Crystal record: NaBi3 (Pm-3m)

NaBi3 was derived from CaPb3 (Pm-3m) by replacing Ca by Na, then replacing Pb by Bi.

How was it computed?
Structure relaxed by PBEsol in the program VASP. Relaxed separately: the machine-learned potential MACE-MPA-0, r2SCAN (GPAW) and PBE (GPAW).

Computing times, on virtual CPUs of a shared server
Method | k-points | One run
PBEsol (VASP) | 8×8×8 | not given
PBE (GPAW) | 8×8×8 | 70 s on 2 CPUs
r2SCAN (GPAW) | 8×8×8 | 4.4 min on 8 CPUs
MACE-MPA-0 | n/a | under 1 s on 1 CPU
One run is the wall time to compute the 4-atom cell from scratch, at fixed geometry with those k-points, plus any analysis of its bands, orbitals and charges, which differs between methods.

The density of states is a broadened average over interpolated bands, and can be 20% or more from the value at the Fermi level itself. PBEsol: This metal's shear constants change too much with the k-mesh or smearing to give. The Fermi velocity is from interpolated bands, which at times puts it 10 to 20% too low.

Where are the atoms?
The crystal is cubic (Pm-3m). Its primitive cell in fractional coordinates:
a, b, c = 4.885, 4.885, 4.885 Å; α, β, γ = 90°, 90°, 90°
Na 0 0 0
Bi 0 0.5 0.5
Bi 0.5 0.5 0
Bi 0.5 0 0.5

What is known of its stability?
At 0 K, PBEsol finds no imaginary vibration at the zone centre.

What does the calculation predict?
Formation energy (eV/atom): PBEsol gives −0.142, MACE-MPA-0 gives −0.153
Volume per atom (Å³): PBEsol gives 29.15, MACE-MPA-0 gives 30.56, r2SCAN gives 30.02, PBE gives 30.58
Bulk modulus (GPa): PBEsol gives 46, MACE-MPA-0 gives 42, r2SCAN gives 44, PBE gives 41
Density of states at E_F (states/eV per atom): PBEsol gives 0.57, r2SCAN gives 0.55, PBE gives 0.60
Highest phonon at Γ (cm⁻¹): PBEsol gives 139, MACE-MPA-0 gives 124
Mean Fermi velocity (10⁵ m/s): PBEsol gives 8.7, r2SCAN gives 9.0, PBE gives 8.4

It has no band gap in PBEsol, and the states at the Fermi level are mainly Bi p.